Crystal record: Ca6SiGe5 (C2)

Ca6SiGe5 was modelled from ZrSi (Cmcm) by replacing 83.3% of the Si by Ge in an ordered pattern, then replacing Zr by Ca.

Structure relaxed by r2SCAN in the program VASP. Relaxed separately: PBEsol (VASP), the machine-learned potential SevenNet-l3i5 and GAM (VASP).

Computing times, on virtual CPUs of a shared Intel Xeon server
Method | k-points | One run
r2SCAN (VASP) | 7×5×5 | 3.9 min on 8 CPUs
PBEsol (VASP) | 7×5×5 | 3.4 min on 8 CPUs
GAM (VASP) | 7×5×5 | 4.6 min on 6 CPUs
SevenNet-l3i5 | n/a | under 1 s on 1 CPU
One run is the wall time to compute the 12-atom cell from scratch, at fixed geometry with those k-points, plus any analysis of its bands, orbitals and charges, which differs between methods.

GAM is a nonseparable gradient functional of the Minnesota family, made for molecules, including those with transition metals. The density of states is a broadened average over interpolated bands, and can be 20% or more from the value at the Fermi level itself.

The crystal is monoclinic (C2). Its primitive cell in fractional coordinates:
a, b, c = 6.059, 7.083, 7.083 Å; α, β, γ = 99.1°, 82.63°, 82.63°
Ge 0.7501 0.3258 0.1735
Ge 0.4166 0.9932 0.8409
Ge 0.9193 0.3451 0.4926
Ge 0.2473 0.6741 0.8216
Ge 0.5833 0.0074 0.1593
Si 0.0833 0.6545 0.5122
Ca 0.7481 0.614 0.8864
Ca 0.0833 0.9453 0.2213
Ca 0.4185 0.2803 0.5527
Ca 0.9174 0.0528 0.7791
Ca 0.2493 0.3876 0.1138
Ca 0.5833 0.7199 0.4467

Formation energy (eV/atom): r2SCAN gives −0.726, PBEsol gives −0.684, SevenNet-l3i5 gives −0.643, GAM gives −0.250
Volume per atom (Å³): r2SCAN gives 24.51, PBEsol gives 23.85, SevenNet-l3i5 gives 24.85, GAM gives 25.59
Bulk modulus (GPa): SevenNet-l3i5 gives 43
Density of states within 0.4 eV of E_F (states/eV per atom): r2SCAN gives 0.38, PBEsol gives 0.44, GAM gives 0.51

It has no band gap in r2SCAN, and the states at the Fermi level are mainly Ca d and Ge p.

At 0 K, SevenNet-l3i5 finds no imaginary vibration in a supercell of 24 atoms.